Relaxed structures: Y3TaO7

In Y3TaO7, every O atom was replaced by S or Se. Each began in the structure of Y3TaO7, and the atoms and the lattice relaxed within its symmetry.

Y3TaO7 (Cmcm), relaxed in BEEF-vdW (VASP):
{"group": "Cmcm", "cell": {"a": 7.479, "b": 10.581, "c": 7.533}, "sites": [["O", "4c", 0, 0.1288, 0.25], ["O", "4c", 0, 0.1388, 0.75], ["O", "4c", 0, 0.4344, 0.75], ["O", "16h", 0.1963, 0.3752, 0.0325], ["Ta", "4b", 0, 0.5, 0], ["Y", "4a", 0, 0, 0], ["Y", "8g", 0.2332, 0.2665, 0.75]]}

Y3TaSe7 (Cmcm), unstable to distortion according to a learned potential, relaxed in BEEF-vdW (VASP):
{"group": "Cmcm", "cell": {"a": 9.309, "b": 13.334, "c": 9.648}, "sites": [["Se", "4c", 0, 0.1258, 0.25], ["Se", "4c", 0, 0.1419, 0.75], ["Se", "4c", 0, 0.4357, 0.75], ["Se", "16h", 0.2031, 0.3722, 0.0401], ["Ta", "4b", 0, 0.5, 0], ["Y", "4a", 0, 0, 0], ["Y", "8g", 0.2233, 0.2836, 0.75]]}
